Relaxed structures: Ni13Al3

In Ni13Al3, one Al atom in 6 (next to 2 Al and 10 Ni) was replaced by Si, Zn or Pb. All runs used one cell of 32 atoms, in which the atoms and the lattice relaxed.

Ni13Al3 (Amm2), spin-polarized, relaxed in PBEsol:
{"group": "Amm2", "cell": {"a": 5.055, "b": 8.014, "c": 8.56}, "sites": [["Al", "2b", 0.5, 0, 0.0222], ["Al", "4c", 0.2454, 0, 0.7425], ["Ni", "2a", 0, 0, 0.0001], ["Ni", "2a", 0, 0, 0.5008], ["Ni", "2b", 0.5, 0, 0.4991], ["Ni", "4c", 0.2455, 0, 0.2579], ["Ni", "4d", 0, 0.2465, 0.1712], ["Ni", "4e", 0.5, 0.2478, 0.6762], ["Ni", "8f", 0.2502, 0.2471, 0.9241]]}

Ni13Al3 (Amm2), spin-polarized, relaxed in r2SCAN (doubtful):
{"group": "Amm2", "cell": {"a": 5.06, "b": 8.059, "c": 8.599}, "sites": [["Al", "2b", 0.5, 0, 0.0207], ["Al", "4c", 0.2457, 0, 0.7441], ["Ni", "2a", 0, 0, 0.0018], ["Ni", "2a", 0, 0, 0.5026], ["Ni", "2b", 0.5, 0, 0.5006], ["Ni", "4c", 0.2456, 0, 0.2576], ["Ni", "4d", 0, 0.2469, 0.1711], ["Ni", "4e", 0.5, 0.2478, 0.6748], ["Ni", "8f", 0.2496, 0.2471, 0.9234]]}

Si substituting for Al (next to 2 Al and 10 Ni) in Ni13Al3 (Amm2), 1 in 6, spin-polarized, relaxed in PBEsol:
{"group": "Imm2", "cell": {"a": 7.987, "b": 10.104, "c": 8.544}, "sites": [["Al", "2b", 0, 0.5, 0.9783], ["Al", "4d", 0, 0.1265, 0.2571], ["Al", "4d", 0, 0.3725, 0.2579], ["Ni", "2a", 0, 0, 0.5019], ["Ni", "2b", 0, 0.5, 0.5005], ["Ni", "4c", 0.2481, 0, 0.3246], ["Ni", "4c", 0.25, 0.5, 0.3248], ["Ni", "4d", 0, 0.1263, 0.7457], ["Ni", "4d", 0, 0.2487, 0.9989], ["Ni", "4d", 0, 0.2504, 0.501], ["Ni", "4d", 0, 0.3733, 0.7413], ["Ni", "8e", 0.2427, 0.1227, 0.0742], ["Ni", "8e", 0.2468, 0.3749, 0.0764], ["Ni", "8e", 0.2478, 0.2515, 0.828], ["Si", "2a", 0, 0, 0.9732]]}

Si substituting for Al (next to 2 Al and 10 Ni) in Ni13Al3 (Amm2), 1 in 6, spin-polarized, relaxed in r2SCAN (doubtful):
{"group": "Imm2", "cell": {"a": 8.034, "b": 10.103, "c": 8.585}, "sites": [["Al", "2b", 0, 0.5, 0.9795], ["Al", "4d", 0, 0.1264, 0.2551], ["Al", "4d", 0, 0.3727, 0.2563], ["Ni", "2a", 0, 0, 0.5001], ["Ni", "2b", 0, 0.5, 0.499], ["Ni", "4c", 0.2481, 0, 0.326], ["Ni", "4c", 0.25, 0, 0.8265], ["Ni", "4d", 0, 0.1262, 0.7459], ["Ni", "4d", 0, 0.2483, 0.9975], ["Ni", "4d", 0, 0.2501, 0.4988], ["Ni", "4d", 0, 0.373, 0.7414], ["Ni", "8e", 0.2432, 0.1232, 0.075], ["Ni", "8e", 0.2466, 0.3746, 0.0774], ["Ni", "8e", 0.2482, 0.2518, 0.8282], ["Si", "2a", 0, 0, 0.9754]]}

Zn substituting for Al (next to 2 Al and 10 Ni) in Ni13Al3 (Amm2), 1 in 6, spin-polarized, relaxed in PBEsol:
{"group": "Imm2", "cell": {"a": 8.025, "b": 10.11, "c": 8.54}, "sites": [["Al", "2b", 0, 0.5, 0.9777], ["Al", "4d", 0, 0.1269, 0.2542], ["Al", "4d", 0, 0.3727, 0.258], ["Ni", "2a", 0, 0, 0.4998], ["Ni", "2b", 0, 0.5, 0.5013], ["Ni", "4c", 0.2475, 0.5, 0.3249], ["Ni", "4c", 0.2477, 0, 0.3231], ["Ni", "4d", 0, 0.1267, 0.7431], ["Ni", "4d", 0, 0.2485, 0.4988], ["Ni", "4d", 0, 0.2511, 0.9998], ["Ni", "4d", 0, 0.3722, 0.7421], ["Ni", "8e", 0.2468, 0.2505, 0.8285], ["Ni", "8e", 0.2474, 0.3754, 0.0763], ["Ni", "8e", 0.2495, 0.1259, 0.0752], ["Zn", "2a", 0, 0, 0.9845]]}

Zn substituting for Al (next to 2 Al and 10 Ni) in Ni13Al3 (Amm2), 1 in 6, spin-polarized, relaxed in r2SCAN (doubtful):
{"group": "Imm2", "cell": {"a": 8.068, "b": 10.128, "c": 8.577}, "sites": [["Al", "2b", 0, 0.5, 0.9793], ["Al", "4d", 0, 0.1268, 0.2531], ["Al", "4d", 0, 0.3729, 0.2567], ["Ni", "2a", 0, 0, 0.4987], ["Ni", "2b", 0, 0.5, 0.5001], ["Ni", "4c", 0.2475, 0.5, 0.326], ["Ni", "4c", 0.2476, 0, 0.3242], ["Ni", "4d", 0, 0.1269, 0.7435], ["Ni", "4d", 0, 0.2485, 0.4975], ["Ni", "4d", 0, 0.2511, 0.9978], ["Ni", "4d", 0, 0.3724, 0.7427], ["Ni", "8e", 0.247, 0.2504, 0.8285], ["Ni", "8e", 0.2473, 0.3752, 0.0768], ["Ni", "8e", 0.2495, 0.1262, 0.0758], ["Zn", "2a", 0, 0, 0.9854]]}

Pb substituting for Al (next to 2 Al and 10 Ni) in Ni13Al3 (Amm2), 1 in 6, spin-polarized, relaxed in PBEsol:
{"group": "Imm2", "cell": {"a": 8.082, "b": 10.202, "c": 8.652}, "sites": [["Al", "2b", 0, 0.5, 0.9778], ["Al", "4d", 0, 0.1287, 0.2667], ["Al", "4d", 0, 0.3724, 0.256], ["Ni", "2a", 0, 0, 0.5015], ["Ni", "2b", 0, 0.5, 0.5014], ["Ni", "4c", 0.2389, 0.5, 0.3163], ["Ni", "4c", 0.2478, 0, 0.3237], ["Ni", "4d", 0, 0.1338, 0.7327], ["Ni", "4d", 0, 0.2526, 0.498], ["Ni", "4d", 0, 0.2576, 0.0023], ["Ni", "4d", 0, 0.3743, 0.7436], ["Ni", "8e", 0.246, 0.37, 0.5802], ["Ni", "8e", 0.2468, 0.2492, 0.8298], ["Ni", "8e", 0.2484, 0.3759, 0.0735], ["Pb", "2a", 0, 0, 0.978]]}

Pb substituting for Al (next to 2 Al and 10 Ni) in Ni13Al3 (Amm2), 1 in 6, spin-polarized, relaxed in r2SCAN (doubtful):
{"group": "Imm2", "cell": {"a": 8.131, "b": 10.208, "c": 8.704}, "sites": [["Al", "2b", 0, 0.5, 0.9788], ["Al", "4d", 0, 0.1288, 0.2644], ["Al", "4d", 0, 0.3726, 0.2535], ["Ni", "2a", 0, 0, 0.4981], ["Ni", "2b", 0, 0.5, 0.4991], ["Ni", "4c", 0.238, 0.5, 0.3183], ["Ni", "4c", 0.2479, 0, 0.3251], ["Ni", "4d", 0, 0.1338, 0.7313], ["Ni", "4d", 0, 0.2528, 0.4958], ["Ni", "4d", 0, 0.2581, 0.0014], ["Ni", "4d", 0, 0.3737, 0.7438], ["Ni", "8e", 0.245, 0.3694, 0.5822], ["Ni", "8e", 0.247, 0.2485, 0.8306], ["Ni", "8e", 0.2484, 0.376, 0.0746], ["Pb", "2a", 0, 0, 0.978]]}
